Crystal record: Fe2PtPd3Ni2 (Pmm2)

The starting structure is that of Ni3Fe (Pm-3m), with 1/2 of the Ni replaced by Pd and 1/6 of the Ni replaced by Pt in one ordered arrangement.

How was it computed?
We optimised the atoms and lattice with plane-wave PBEsol in VASP, keeping the symmetry. For comparison we relaxed it with the machine-learned potential SevenNet-l3i5.

Computing times, on virtual CPUs of a shared server
Method | k-points | One run
PBEsol (VASP) | 10×10×5 | 3.4 min on 16 CPUs
SevenNet-l3i5 | n/a | 1.3 s on 1 CPU
One run is the wall time to compute the 8-atom cell from scratch, at fixed geometry with those k-points, plus any analysis of its bands, orbitals and charges, which differs between methods.

The density of states is a broadened average over interpolated bands, and can be 20% or more from the value at the Fermi level itself. Bulk Fe2PtPd3Ni2 was computed with parallel spins. At its relaxed geometry under PBEsol, one antiparallel start ends about 30 meV per magnetic atom higher, and no other order was tried. The k-mesh alone can make changes of about 3% in the density of states, so its trend here is hardly resolved.

Where are the atoms?
The crystal is orthorhombic (Pmm2). Its primitive cell in extended XYZ format, in Å:
8
Lattice="-3.7171 0 0 0 -3.7524 0 0 0 7.4459" pbc="T T T"
Fe 0 0 7.396
Fe 0 0 3.771
Ni -1.859 -1.876 3.77
Ni 0 -1.876 5.515
Pd -1.859 0 1.943
Pd 0 -1.876 1.949
Pd -1.859 0 5.495
Pt -1.859 -1.876 7.391

What does the calculation predict?
Formation energy (eV/atom): PBEsol gives −0.078, SevenNet-l3i5 gives −0.100
Spin moment per atom (μB): PBEsol gives 1.14
Volume per atom (Å³): PBEsol gives 12.98, SevenNet-l3i5 gives 13.65
Bulk modulus (GPa): SevenNet-l3i5 gives 173
Density of states at E_F (states/eV per atom): PBEsol gives 0.86

It has no band gap in PBEsol, and the states at the Fermi level are mainly Fe d, Ni d and Pd d.

What is known of its stability?
At 0 K, SevenNet-l3i5 finds a vibration that is very soft or unstable.